Crystal record: Cu2B2S2TeSe (C2)

This crystal was modelled from CuBSSe (I212121) by replacing 50% of the Se by Te in an ordered pattern.

Method
We optimised the atoms and lattice with plane-wave HSE06 in our DFT code, keeping the symmetry. For comparison we relaxed it with r2SCAN (our DFT code) and the hybrid HSE03+SOC (our DFT code).

Computing times, on virtual CPUs of a shared AMD EPYC server
Method | k-points | One run
HSE06 (our DFT code) | 4×4×4 | 2.5 min on 1 CPU
r2SCAN (our DFT code) | 7×7×7 | 2.4 min on 1 CPU
r2SCAN+D3(BJ) (VASP) | 7×7×7 | not given
HSE03+SOC (our DFT code) | 3×3×3 | 3.6 min on 2 CPUs
One run is the wall time to compute the 8-atom cell from scratch, at fixed geometry with those k-points, plus any analysis of its bands, orbitals and charges, which differs between methods. Semilocal runs correct the energies, forces and stresses of HSE06 (our DFT code) and HSE03+SOC (our DFT code) for a coarse k-mesh, and a single run's time leaves them out.

The formation energy's elemental references include the S8 molecule. HSE03 is the screened hybrid HSE with about the range that was first printed for it, which is shorter than HSE06's.

Properties
Band gap (eV): HSE06 gives 2.18, r2SCAN gives 1.55, HSE03+SOC gives 1.92
Formation energy (eV/atom): HSE06 gives −0.237, r2SCAN gives −0.201
Volume per atom (Å³): HSE06 gives 16.58, r2SCAN gives 16.49, HSE03+SOC gives 16.62
Bulk modulus (GPa): HSE06 gives 92, r2SCAN gives 98, HSE03+SOC gives 91
Harmonic-mean electron mass (m_e): r2SCAN gives 0.412, HSE03+SOC gives 0.387
Harmonic-mean hole mass (m_e): r2SCAN gives 0.44, HSE03+SOC gives 0.36

The cohesive energies that follow leave out zero-point motion and spin-orbit coupling. Auxiliary-field quantum Monte Carlo (AFQMC, in our DFT code with VASP) gives a cohesive energy of 4.04 ± 0.08 eV/atom at the HSE06 geometry, while PBEsol gives 4.40, r2SCAN gives 4.04, Hartree-Fock gives 2.18 and the RPA on Hartree-Fock's orbitals gives 3.58.

Stability
At 0 K, PBEsol in our DFT code finds no imaginary vibration at the zone centre. Its HSE06 energy of mixing from CuBSSe and CuBSTe in the I212121 structure is +9 meV/atom.

Structure
The crystal is monoclinic, C2 (No. 5), with a = 10.780 Å, b = 5.130 Å, c = 5.479 Å, β = 118.9°. Its sites are B 4c (0.3637, 0.261, 0.103); S 4c (0.2493, 0.505, 0.180); Cu 4c (0.1491, 0.233, 0.390); Te 2b (0, 0.539, 1/2); Se 2a (0, 0.963, 0). Cu has 2 S at 2.37, 1 Se at 2.40 and 1 Te at 2.52 Å; B has 2 S at 1.94 to 1.95, 1 Se at 2.09 and 1 Te at 2.26 Å.